Relaxed structures: Ti2SnMoS8

Shear strain was applied to Ti2SnMoS8 between [010] and [100]. The strain is the decrease of the right angle between them, in hundredths of a radian. Indices refer to the conventional cell of the ordered crystal (C2/m). On the hexagonal axes of the simpler crystal in which Ti and Mo aren't told apart, [010] is of the type <11-20> and [100] is of the type <10-10>. Only the atoms relaxed in the strained cells.

Ti2SnMoS8 (C2/m), +1.8% shear strain between [010] and [100], relaxed in PBEsol (VASP):
{"group": "P-1", "cell": {"a": 6.573, "b": 6.677, "c": 7.262, "alpha": 91.48, "beta": 116.48, "gamma": 118.78}, "sites": [["Mo", "1f", 0.5, 0, 0.5], ["S", "2i", 0.012, 0.2658, 0.2812], ["S", "2i", 0.0149, 0.7497, 0.2662], ["S", "2i", 0.479, 0.7494, 0.7308], ["S", "2i", 0.4872, 0.2495, 0.7344], ["Sn", "1a", 0, 0, 0], ["Ti", "1b", 0, 0, 0.5], ["Ti", "1h", 0.5, 0.5, 0.5]]}

Ti2SnMoS8 (C2/m), +3.6% shear strain between [010] and [100], relaxed in PBEsol (VASP):
{"group": "P-1", "cell": {"a": 6.521, "b": 6.73, "c": 7.247, "alpha": 91.75, "beta": 116.16, "gamma": 118.79}, "sites": [["Mo", "1f", 0.5, 0, 0.5], ["S", "2i", 0.0104, 0.2639, 0.2811], ["S", "2i", 0.0131, 0.7505, 0.2647], ["S", "2i", 0.4767, 0.7498, 0.7293], ["S", "2i", 0.4885, 0.2506, 0.7344], ["Sn", "1a", 0, 0, 0], ["Ti", "1b", 0, 0, 0.5], ["Ti", "1h", 0.5, 0.5, 0.5]]}

Ti2SnMoS8 (C2/m), +5.4% shear strain between [010] and [100], relaxed in PBEsol (VASP):
{"group": "P-1", "cell": {"a": 6.469, "b": 6.749, "c": 7.233, "alpha": 63.06, "beta": 64.17, "gamma": 61.7}, "sites": [["Mo", "1f", 0.5, 0, 0.5], ["S", "2i", 0.238, 0.2518, 0.2656], ["S", "2i", 0.2534, 0.738, 0.281], ["S", "2i", 0.2598, 0.7513, 0.7368], ["S", "2i", 0.2757, 0.2499, 0.7277], ["Sn", "1a", 0, 0, 0], ["Ti", "1b", 0, 0, 0.5], ["Ti", "1g", 0, 0.5, 0.5]]}
